Relaxed structures: VNbO4

One point defect at a time was put into VNbO4: V vacancy; Nb vacancy; N interstitial. The perfect cell has 24 atoms. Its lattice was held, and the atoms relaxed.

A neutral V vacancy in VNbO4 (P-421m), 24-atom cell, spin-polarized, relaxed in PBEsol (VASP):
23
Lattice="-4.6786 4.6786 0 -4.6786 -4.6786 0 4.6786 0 5.8954" pbc="T T T"
V -2.287 -0.247 0.62
O -3.714 -1.412 0.66
V -6.972 0.07 0.684
O -0.897 1.42 0.687
O -5.707 1.314 0.886
O -3.605 3.396 0.875
Nb -4.543 2.322 2.01
O -1.415 -0.92 2.121
O -3.292 -3.718 2.165
O -3.251 0.904 2.196
Nb -4.885 -2.343 2.293
O -6.121 -0.881 2.263
O -3.66 -1.45 3.506
O -0.965 1.287 3.566
O -0.94 -3.216 3.722
O 0.884 -1.4 3.701
Nb 2.197 0.233 3.733
Nb -2.396 -0.103 3.76
O -3.289 0.943 5.147
V 0.016 -2.332 5.181
O -1.379 -0.949 5.201
O 3.196 -0.887 5.188
O 1.483 0.866 5.305

A neutral Nb vacancy in VNbO4 (P-421m), 24-atom cell, spin-polarized, relaxed in PBEsol (VASP):
23
Lattice="-4.6786 4.6786 0 -4.6786 -4.6786 0 4.6786 0 5.8954" pbc="T T T"
V -2.407 0.12 0.532
O -3.751 -1.406 0.702
O -5.678 1.353 0.713
O -0.956 1.354 0.804
O -3.757 3.28 0.797
V -6.962 -0.224 0.918
O -3.21 -3.787 2.031
O -6.039 -1.004 2.029
Nb -4.548 -2.535 2.146
O -1.473 -0.939 2.236
O -3.27 0.906 2.203
Nb -4.909 2.271 2.185
O -3.782 -1.437 3.72
O -0.899 1.413 3.716
O -0.836 -3.151 3.789
O 0.87 -1.384 3.754
Nb -2.444 0.079 3.752
V 0.104 -2.123 5.021
O -3.315 0.985 5.122
O -1.419 -0.931 5.196
V -0.143 2.498 5.195
O 1.349 1.019 5.409
O -1.351 3.7 5.368

A neutral N interstitial in VNbO4 (P-421m), 24-atom cell, spin-polarized, relaxed in PBEsol (VASP):
25
Lattice="-4.6786 4.6786 0 -4.6786 -4.6786 0 4.6786 0 5.8954" pbc="T T T"
V -7.044 -0.039 0.678
V -2.292 -0.01 0.732
O -3.808 3.269 0.709
O -3.698 -1.405 0.809
O -0.884 1.308 0.75
O -5.644 1.269 0.92
O -6.314 -1.145 2.098
O -3.133 1.071 2.143
O -3.244 -3.873 2.249
Nb -4.57 -2.431 2.184
Nb -4.646 2.398 2.193
O -1.413 -0.922 2.252
O -4.404 -0.703 3.336
Nb 2.618 -0.197 3.718
Nb -2.447 0.018 3.722
O -0.975 -3.235 3.761
O 0.931 -1.442 3.759
O -0.926 1.363 3.769
N -3.566 -1.699 3.955
V -0.04 -2.297 5.244
O -1.363 -0.932 5.239
O 1.444 0.792 5.196
O -3.294 0.97 5.203
V 0.067 2.028 5.29
O -1.397 3.586 5.256
